Relaxed structures: LaY3Ga4

In LaY3Ga4, one Ga atom in 16 was replaced by Al or Pb. All runs used one cell of 32 atoms, in which the atoms and the lattice relaxed.

LaY3Ga4 (P4/mmm), relaxed in r2SCAN:
{"group": "P4/mmm", "cell": {"a": 5.125, "c": 7.226}, "sites": [["Ga", "4i", 0, 0.5, 0.2622], ["La", "1a", 0, 0, 0], ["Y", "1b", 0, 0, 0.5], ["Y", "1c", 0.5, 0.5, 0], ["Y", "1d", 0.5, 0.5, 0.5]]}

LaY3Ga4 (P4/mmm), relaxed in PBEsol:
{"group": "P4/mmm", "cell": {"a": 5.064, "c": 7.133}, "sites": [["Ga", "4i", 0, 0.5, 0.2619], ["La", "1a", 0, 0, 0], ["Y", "1b", 0, 0, 0.5], ["Y", "1c", 0.5, 0.5, 0], ["Y", "1d", 0.5, 0.5, 0.5]]}

LaY3Ga4 (P4/mmm), relaxed in r2SCAN+rVV10+SOC:
{"group": "P4/mmm", "cell": {"a": 5.103, "c": 7.193}, "sites": [["Ga", "4i", 0, 0.5, 0.2621], ["La", "1a", 0, 0, 0], ["Y", "1b", 0, 0, 0.5], ["Y", "1c", 0.5, 0.5, 0], ["Y", "1d", 0.5, 0.5, 0.5]]}

LaY3Ga4 (P4/mmm), relaxed in HSE06:
{"group": "P4/mmm", "cell": {"a": 5.128, "c": 7.24}, "sites": [["Ga", "4i", 0, 0.5, 0.2616], ["La", "1a", 0, 0, 0], ["Y", "1b", 0, 0, 0.5], ["Y", "1c", 0.5, 0.5, 0], ["Y", "1d", 0.5, 0.5, 0.5]]}

Al substituting for Ga in LaY3Ga4 (P4/mmm), 1 in 16, relaxed in r2SCAN:
32
Lattice="0 10.2594 0 -10.2585 0 0 5.1293 5.1297 7.2311" pbc="T T T"
La -5.129 5.149 0.009
Y -7.682 7.695 0.007
Y -2.576 7.695 0.007
La -5.129 10.24 0.009
Ga -5.129 2.565 1.888
Al 0 2.565 1.902
Ga -7.711 5.108 1.897
Ga -2.547 5.108 1.897
Ga -5.129 7.695 1.895
Ga 0 7.695 1.894
Ga -7.711 10.281 1.897
Ga -2.547 10.281 1.897
Y -5.129 5.136 3.609
Y 0 5.157 3.633
Y -7.681 7.695 3.602
Y -2.577 7.695 3.602
Y 0 10.232 3.633
Y -5.129 10.254 3.609
Y -7.667 12.824 3.635
Y -2.591 12.824 3.635
Ga -2.564 5.134 5.336
Ga 2.564 5.134 5.336
Ga -5.129 7.695 5.349
Ga 0 7.695 5.344
Ga -2.564 10.255 5.336
Ga 2.564 10.255 5.336
Ga -5.129 12.824 5.344
Ga 0 12.824 5.293
Y -2.544 7.695 7.216
Y 2.544 7.695 7.216
La -5.129 10.277 7.219
La -5.129 15.372 7.219

Al substituting for Ga in LaY3Ga4 (P4/mmm), 1 in 16, relaxed in PBEsol:
32
Lattice="0 10.1427 0 -10.1426 0 0 5.0713 5.0714 7.1299" pbc="T T T"
La -5.071 5.089 0.009
Y -7.596 7.607 0.006
Y -2.547 7.607 0.006
La -5.071 10.125 0.009
Ga -5.071 2.536 1.862
Al 0 2.536 1.867
Ga -7.624 5.051 1.869
Ga -2.519 5.051 1.869
Ga -5.071 7.607 1.867
Ga 0 7.607 1.867
Ga -7.624 10.163 1.869
Ga -2.519 10.163 1.869
Y -5.071 5.078 3.558
Y 0 5.097 3.583
Y -7.595 7.607 3.552
Y -2.548 7.607 3.552
Y -5.071 10.136 3.558
Y 0 10.118 3.583
Y -7.583 12.678 3.584
Y -2.56 12.678 3.584
Ga 0 12.678 5.226
Ga -2.535 5.075 5.262
Ga 2.535 5.075 5.262
Ga -5.071 7.607 5.279
Ga 0 7.607 5.269
Ga -2.535 10.139 5.262
Ga 2.535 10.139 5.262
Ga -5.071 12.678 5.268
Y -2.513 7.607 7.114
Y 2.513 7.607 7.114
La -5.071 10.162 7.117
La -5.071 15.195 7.117

Al substituting for Ga in LaY3Ga4 (P4/mmm), 1 in 16, relaxed in r2SCAN+rVV10+SOC:
32
Lattice="0 10.2164 0 -10.2157 0 0 5.1078 5.1082 7.1995" pbc="T T T"
La -5.108 5.128 0.01
Y -7.65 7.662 0.007
Y -2.566 7.662 0.007
La -5.108 10.197 0.01
Ga -5.108 2.554 1.88
Al 0 2.554 1.891
Ga -7.679 5.087 1.888
Ga -2.537 5.087 1.888
Ga -5.108 7.662 1.886
Ga 0 7.662 1.885
Ga -7.679 10.237 1.888
Ga -2.537 10.237 1.888
Y -5.108 5.114 3.593
Y 0 5.136 3.618
Y -7.649 7.662 3.586
Y -2.567 7.662 3.586
Y -5.108 10.21 3.593
Y 0 10.189 3.618
Y -7.635 12.771 3.62
Y -2.58 12.771 3.62
Ga -2.553 5.112 5.313
Ga 2.553 5.112 5.313
Ga -5.108 7.662 5.326
Ga 0 7.662 5.321
Ga -2.553 10.213 5.313
Ga 2.553 10.213 5.313
Ga -5.108 12.77 5.32
Ga 0 12.771 5.272
Y -2.532 7.662 7.183
Y 2.532 7.662 7.183
La -5.108 10.234 7.187
La -5.108 15.307 7.187

Al substituting for Ga in LaY3Ga4 (P4/mmm), 1 in 16, relaxed in HSE06:
32
Lattice="0 10.2625 0 -10.2619 0 0 5.131 5.1313 7.2452" pbc="T T T"
La -5.131 5.148 0.008
Y -7.687 7.697 0.006
Y -2.575 7.697 0.006
La -5.131 10.246 0.008
Ga -5.131 2.566 1.89
Al 0 2.566 1.896
Ga -7.711 5.114 1.896
Ga -2.551 5.114 1.896
Ga -5.131 7.697 1.895
Ga 0 7.697 1.895
Ga -7.711 10.28 1.896
Ga -2.551 10.28 1.896
Y -5.131 5.136 3.618
Y 0 5.153 3.637
Y -7.686 7.697 3.611
Y -2.576 7.697 3.611
Y 0 10.241 3.637
Y -5.131 10.258 3.618
Y -7.676 12.828 3.639
Y -2.586 12.828 3.639
Ga 0 12.828 5.318
Ga -2.564 5.134 5.351
Ga 2.564 5.134 5.351
Ga -5.131 7.697 5.361
Ga 0 7.697 5.357
Ga -2.564 10.259 5.351
Ga 2.564 10.259 5.351
Ga -5.131 12.828 5.356
Y -2.547 7.697 7.232
Y 2.547 7.697 7.232
La -5.131 10.277 7.235
La -5.131 15.379 7.235

Pb substituting for Ga in LaY3Ga4 (P4/mmm), 1 in 16, relaxed in r2SCAN:
32
Lattice="0 10.2976 0 -10.2821 0 0 5.1411 5.1488 7.2755" pbc="T T T"
La -5.141 5.161 0.008
Y -7.693 7.723 0.013
Y -2.589 7.723 0.013
La -5.141 10.285 0.008
Ga -5.141 2.574 1.901
Pb 0 2.574 1.9
Ga -7.713 5.154 1.908
Ga -2.569 5.154 1.908
Ga -5.141 7.723 1.914
Ga 0 7.723 1.908
Ga -7.713 10.293 1.908
Ga -2.569 10.293 1.908
Y -5.141 5.163 3.626
Y -7.7 7.723 3.627
Y -2.582 7.723 3.627
Y -5.141 10.283 3.626
Y 0 5.207 3.675
Y 0 10.24 3.675
Y -7.646 12.872 3.691
Y -2.636 12.872 3.691
Ga -2.568 5.156 5.365
Ga 2.568 5.156 5.365
Ga -5.141 7.723 5.367
Ga 0 7.723 5.376
Ga -2.568 10.29 5.365
Ga 2.568 10.29 5.365
Ga -5.141 12.872 5.363
Ga 0 12.872 5.382
Y -2.517 7.723 7.233
Y 2.517 7.723 7.233
La -5.141 10.365 7.229
La -5.141 15.379 7.229

Pb substituting for Ga in LaY3Ga4 (P4/mmm), 1 in 16, relaxed in PBEsol:
32
Lattice="0 10.1654 0 -10.1503 0 0 5.0751 5.0827 7.188" pbc="T T T"
La -5.075 5.096 0.008
Y -7.595 7.624 0.012
Y -2.555 7.624 0.012
La -5.075 10.152 0.008
Ga -5.075 2.541 1.871
Pb 0 2.541 1.877
Ga -7.616 5.085 1.88
Ga -2.535 5.085 1.88
Ga -5.075 7.624 1.882
Ga 0 7.624 1.879
Ga -7.616 10.163 1.88
Ga -2.535 10.163 1.88
Y -5.075 5.097 3.581
Y 0 5.144 3.633
Y -7.6 7.624 3.582
Y -2.55 7.624 3.582
Y 0 10.104 3.633
Y -5.075 10.151 3.581
Y -7.544 12.707 3.649
Y -2.606 12.707 3.649
Ga -2.536 5.09 5.306
Ga 2.536 5.09 5.306
Ga -5.075 7.624 5.31
Ga 0 7.624 5.318
Ga -2.536 10.158 5.306
Ga 2.536 10.158 5.306
Ga -5.075 12.707 5.306
Ga 0 12.707 5.317
Y -2.485 7.624 7.145
Y 2.485 7.624 7.145
La -5.075 10.232 7.142
La -5.075 15.182 7.142

Pb substituting for Ga in LaY3Ga4 (P4/mmm), 1 in 16, relaxed in r2SCAN+rVV10+SOC:
32
Lattice="0 10.2483 0 -10.2334 0 0 5.1167 5.1241 7.2434" pbc="T T T"
La -5.117 5.132 0.007
Y -7.659 7.686 0.011
Y -2.574 7.686 0.011
La -5.117 10.24 0.007
Ga -5.117 2.562 1.893
Pb 0 2.562 1.891
Ga -7.674 5.132 1.898
Ga -2.559 5.132 1.898
Ga -5.117 7.686 1.902
Ga 0 7.686 1.899
Ga -7.674 10.241 1.898
Ga -2.559 10.241 1.898
Y -5.117 5.138 3.61
Y -7.665 7.686 3.613
Y -2.568 7.686 3.613
Y -5.117 10.234 3.61
Y 0 5.176 3.655
Y 0 10.196 3.655
Y -7.614 12.81 3.671
Y -2.619 12.81 3.671
Ga -2.556 5.13 5.343
Ga 2.556 5.13 5.343
Ga -5.117 7.686 5.346
Ga -2.556 10.242 5.343
Ga 2.556 10.242 5.343
Ga -5.117 12.81 5.338
Ga 0 7.686 5.352
Ga 0 12.81 5.366
Y -2.511 7.686 7.204
Y 2.511 7.686 7.204
La -5.117 10.312 7.2
La -5.117 15.309 7.2

Pb substituting for Ga in LaY3Ga4 (P4/mmm), 1 in 16, relaxed in HSE06:
32
Lattice="0 10.2984 0 -10.285 0 0 5.1425 5.1492 7.2868" pbc="T T T"
La -5.143 5.158 0.006
Y -7.697 7.724 0.011
Y -2.588 7.724 0.011
La -5.143 10.29 0.006
Ga -5.143 2.575 1.898
Pb 0 2.575 1.904
Ga -7.712 5.157 1.906
Ga -2.573 5.157 1.906
Ga -5.143 7.724 1.912
Ga 0 7.724 1.906
Ga -7.712 10.291 1.906
Ga -2.573 10.291 1.906
Y -5.143 5.163 3.632
Y -7.705 7.724 3.634
Y -2.58 7.724 3.634
Y -5.143 10.285 3.632
Y 0 5.203 3.676
Y 0 10.244 3.676
Y -7.65 12.873 3.694
Y -2.635 12.873 3.694
Ga -2.569 5.156 5.378
Ga 2.569 5.156 5.378
Ga -5.143 7.724 5.377
Ga 0 7.724 5.389
Ga -2.569 10.291 5.378
Ga 2.569 10.291 5.378
Ga -5.143 12.873 5.376
Ga 0 12.873 5.397
Y -2.528 7.724 7.248
Y 2.528 7.724 7.248
La -5.143 10.36 7.244
La -5.143 15.386 7.244
